Relaxed structures: Ca4NBiSe

In Ca4NBiSe, one Bi atom in 4 was replaced by Sn or Te. All runs used one cell of 28 atoms, in which the atoms and the lattice relaxed.

Sn substituting for Bi in Ca4NBiSe (Cmcm), 1 in 4, spin-polarized, relaxed in r2SCAN:
28
Lattice="-3.3635 -7.8053 0 -6.7203 -0.0029 -6.7245 6.7203 0.0029 -6.7245" pbc="T T T"
Se -3.362 -6.037 -11.769
N -0.001 -3.849 -11.767
Ca -0.001 -1.402 -11.763
Ca -1.694 -3.917 -10.099
Ca -3.337 -6.405 -8.406
Bi -6.719 -6.176 -8.406
Sn -0.006 -6.156 -8.406
N -3.364 -3.928 -8.406
Se -0.006 -1.805 -8.406
Ca -3.36 -1.486 -8.406
Ca 3.349 -1.484 -8.406
Ca -5.046 -3.908 -6.728
Ca -1.694 -3.917 -6.712
Ca 1.691 -3.917 -6.715
Ca -0.003 -6.316 -5.063
Bi 3.359 -1.626 -5.052
Ca -6.723 -6.318 -5.024
Se -3.362 -6.037 -5.042
N -0.001 -3.849 -5.044
Bi -3.361 -1.629 -5.035
Ca -0.001 -1.402 -5.048
Ca -5.029 -3.92 -3.372
Ca -1.676 -3.903 -3.357
Ca 1.674 -3.905 -3.359
Ca -3.385 -6.406 -1.681
N -3.358 -3.918 -1.681
Se 0.003 -1.757 -1.681
Ca -1.676 -3.903 -0.005

Sn substituting for Bi in Ca4NBiSe (Cmcm), 1 in 4, spin-polarized, relaxed in PBEsol (doubtful):
28
Lattice="-3.3081 -7.7576 0 -6.6247 0.0036 -6.6605 6.6247 -0.0036 -6.6605" pbc="T T T"
Se -3.31 -5.998 -11.657
N 0.002 -3.818 -11.661
Ca 0.004 -1.381 -11.662
Ca -4.965 -3.896 -9.993
Ca -1.645 -3.883 -9.983
Ca 1.651 -3.877 -9.982
Ca -3.268 -6.386 -8.326
Bi -6.626 -6.146 -8.326
Sn 0.001 -6.11 -8.326
N -3.311 -3.924 -8.326
Se 0.003 -1.75 -8.326
Ca -3.319 -1.484 -8.326
Ca 3.32 -1.441 -8.326
Ca -4.965 -3.896 -6.658
Ca -1.645 -3.883 -6.668
Ca 1.651 -3.877 -6.669
Ca -0.001 -6.284 -5.042
Se -3.31 -5.998 -4.994
N 0.002 -3.818 -4.99
Bi -3.308 -1.627 -4.998
Bi 3.316 -1.63 -4.993
Ca 0.004 -1.381 -4.989
Ca -6.625 -6.28 -4.949
Ca -1.657 -3.886 -3.33
Ca -3.354 -6.378 -1.665
N -3.31 -3.919 -1.665
Se 0.011 -1.771 -1.665
Ca -1.657 -3.886 0

Te substituting for Bi in Ca4NBiSe (Cmcm), 1 in 4, relaxed in r2SCAN:
28
Lattice="-3.3591 -7.7826 0 -6.7173 -0.0004 -6.7382 6.7173 0.0004 -6.7382" pbc="T T T"
Se -3.359 -6.042 -11.787
N 0 -3.874 -11.78
Ca -0.001 -1.376 -11.776
Ca -1.696 -3.892 -10.129
Ca -3.42 -6.382 -8.423
Bi -6.714 -6.145 -8.423
Te -0.004 -6.136 -8.423
N -3.344 -3.952 -8.423
Se 0.018 -1.781 -8.423
Ca -3.334 -1.472 -8.423
Ca 3.34 -1.5 -8.423
Ca -5.042 -3.87 -6.74
Ca -1.696 -3.892 -6.717
Ca 1.694 -3.899 -6.719
Ca -6.716 -6.299 -5.12
Se -3.359 -6.042 -5.059
N 0 -3.874 -5.066
Bi 3.358 -1.619 -5.07
Ca -0.001 -1.376 -5.069
Ca 0.001 -6.298 -4.987
Bi -3.36 -1.62 -5.037
Ca -5.023 -3.899 -3.389
Ca -1.675 -3.879 -3.367
Ca 1.675 -3.869 -3.367
Ca -3.296 -6.395 -1.685
N -3.374 -3.956 -1.685
Se -0.025 -1.74 -1.685
Ca -1.675 -3.879 -0.003

Te substituting for Bi in Ca4NBiSe (Cmcm), 1 in 4, relaxed in PBEsol:
28
Lattice="-3.3296 -7.7094 0 -6.6579 -0.0005 -6.6779 6.6579 0.0005 -6.6779" pbc="T T T"
Se -3.329 -5.979 -11.682
N 0 -3.833 -11.675
Ca -0.001 -1.357 -11.674
Ca -1.679 -3.855 -10.036
Ca -3.383 -6.33 -8.347
Bi -6.655 -6.092 -8.347
Te -0.004 -6.077 -8.347
N -3.315 -3.92 -8.347
Se 0.017 -1.773 -8.347
Ca -3.308 -1.461 -8.347
Ca 3.314 -1.482 -8.347
Ca -1.679 -3.855 -6.659
Ca 1.678 -3.86 -6.661
Ca -4.997 -3.837 -6.679
Ca -6.657 -6.236 -5.067
Ca 0.001 -6.236 -4.95
Se -3.329 -5.979 -5.013
N 0 -3.833 -5.02
Bi -3.33 -1.602 -4.993
Bi 3.328 -1.601 -5.024
Ca -0.001 -1.357 -5.021
Ca -4.98 -3.86 -3.356
Ca -1.661 -3.844 -3.336
Ca 1.661 -3.836 -3.337
Ca -3.273 -6.34 -1.669
N -3.343 -3.921 -1.669
Se -0.024 -1.731 -1.669
Ca -1.661 -3.844 -0.003
